Relaxed structures: C7H9N

In C7H9N, every H atom was replaced by F, Cl or Br. Each began in the structure of C7H9N, and the atoms and the lattice relaxed within its symmetry.

C7H9N (Fdd2), relaxed in r2SCAN+D3(BJ):
{"group": "Fdd2", "cell": {"a": 13.582, "b": 14.502, "c": 6.202}, "sites": [["C", "8a", 0, 0, 0.0285], ["C", "16b", 0.0186, 0.0779, 0.6899], ["C", "16b", 0.0193, 0.0804, 0.9146], ["C", "16b", 0.0372, 0.1621, 0.5567], ["H", "8a", 0, 0, 0.2036], ["H", "16b", 0.0328, 0.3089, 0.0019], ["H", "16b", 0.0352, 0.1443, 0.9979], ["H", "16b", 0.0766, 0.2149, 0.6472], ["H", "16b", 0.0798, 0.1446, 0.4136], ["N", "8a", 0, 0, 0.5811]]}

C7H9N (Fdd2), relaxed in r2SCAN+D4:
{"group": "Fdd2", "cell": {"a": 13.665, "b": 14.551, "c": 6.22}, "sites": [["C", "8a", 0, 0, 0.0275], ["C", "16b", 0.0187, 0.0775, 0.69], ["C", "16b", 0.0195, 0.08, 0.914], ["C", "16b", 0.0374, 0.1615, 0.5573], ["H", "8a", 0, 0, 0.2022], ["H", "16b", 0.032, 0.3102, 0.0002], ["H", "16b", 0.0354, 0.1437, 0.997], ["H", "16b", 0.0756, 0.2144, 0.6483], ["H", "16b", 0.0809, 0.1442, 0.4159], ["N", "8a", 0, 0, 0.5815]]}

C7F9N (Fdd2), relaxed in rVV10:
{"group": "Fdd2", "cell": {"a": 15.197, "b": 15.804, "c": 6.995}, "sites": [["C", "8a", 0, 0, 0.997], ["C", "16b", 0.0201, 0.0708, 0.696], ["C", "16b", 0.0212, 0.0735, 0.8961], ["C", "16b", 0.038, 0.1472, 0.5691], ["F", "8a", 0, 0, 0.1875], ["F", "16b", 0.0394, 0.325, 0.9888], ["F", "16b", 0.0423, 0.1429, 0.9975], ["F", "16b", 0.0731, 0.2134, 0.6655], ["F", "16b", 0.093, 0.1279, 0.4222], ["N", "8a", 0, 0, 0.602]]}

C7F9N (Fdd2), relaxed in r2SCAN+D4:
{"group": "Fdd2", "cell": {"a": 15.246, "b": 15.801, "c": 7.006}, "sites": [["C", "8a", 0, 0, 0.995], ["C", "16b", 0.0203, 0.0701, 0.6965], ["C", "16b", 0.0214, 0.073, 0.8949], ["C", "16b", 0.0385, 0.1458, 0.57], ["F", "8a", 0, 0, 0.1826], ["F", "16b", 0.0369, 0.3274, 0.9883], ["F", "16b", 0.0422, 0.1413, 0.9946], ["F", "16b", 0.0722, 0.2112, 0.6656], ["F", "16b", 0.0936, 0.1263, 0.428], ["N", "8a", 0, 0, 0.6034]]}

C7Cl9N (Fdd2), relaxed in rVV10:
{"group": "Fdd2", "cell": {"a": 17.021, "b": 17.725, "c": 8.898}, "sites": [["C", "8a", 0, 0, 0.3179], ["C", "16b", 0.0685, 0.0018, 0.5549], ["C", "16b", 0.0708, 0.0098, 0.3972], ["C", "16b", 0.1066, 0.2431, 0.8999], ["Cl", "8a", 0, 0, 0.1248], ["Cl", "16b", 0.0471, 0.1659, 0.8296], ["Cl", "16b", 0.049, 0.329, 0.8904], ["Cl", "16b", 0.0951, 0.2795, 0.5476], ["Cl", "16b", 0.1214, 0.4735, 0.3419], ["N", "8a", 0, 0, 0.6276]]}

C7Cl9N (Fdd2), relaxed in r2SCAN+D4:
{"group": "Fdd2", "cell": {"a": 17.152, "b": 18.253, "c": 9.065}, "sites": [["C", "8a", 0, 0, 0.3215], ["C", "16b", 0.0674, 0.0012, 0.5529], ["C", "16b", 0.0703, 0.0067, 0.3988], ["C", "16b", 0.109, 0.2456, 0.8978], ["Cl", "8a", 0, 0, 0.1338], ["Cl", "16b", 0.0499, 0.1705, 0.8379], ["Cl", "16b", 0.0538, 0.3287, 0.8826], ["Cl", "16b", 0.096, 0.2703, 0.5518], ["Cl", "16b", 0.1182, 0.481, 0.3355], ["N", "8a", 0, 0, 0.6233]]}

C7Br9N (Fdd2), relaxed in rVV10:
{"group": "Fdd2", "cell": {"a": 17.255, "b": 18.747, "c": 9.486}, "sites": [["Br", "8a", 0, 0, 0.1298], ["Br", "16b", 0.0415, 0.1662, 0.8202], ["Br", "16b", 0.0468, 0.3343, 0.8942], ["Br", "16b", 0.0913, 0.2904, 0.5519], ["Br", "16b", 0.1152, 0.47, 0.3397], ["C", "8a", 0, 0, 0.3308], ["C", "16b", 0.0679, 0.0033, 0.5528], ["C", "16b", 0.0694, 0.0125, 0.4047], ["C", "16b", 0.1092, 0.245, 0.8928], ["N", "8a", 0, 0, 0.6202]]}

C7Br9N (Fdd2), relaxed in r2SCAN+D4:
{"group": "Fdd2", "cell": {"a": 17.382, "b": 19.215, "c": 9.645}, "sites": [["Br", "8a", 0, 0, 0.1389], ["Br", "16b", 0.0443, 0.1709, 0.828], ["Br", "16b", 0.0527, 0.3342, 0.8876], ["Br", "16b", 0.092, 0.2819, 0.556], ["Br", "16b", 0.1124, 0.4765, 0.3331], ["C", "8a", 0, 0, 0.3335], ["C", "16b", 0.0669, 0.0027, 0.5508], ["C", "16b", 0.0691, 0.0098, 0.4058], ["C", "16b", 0.1114, 0.247, 0.8912], ["N", "8a", 0, 0, 0.616]]}
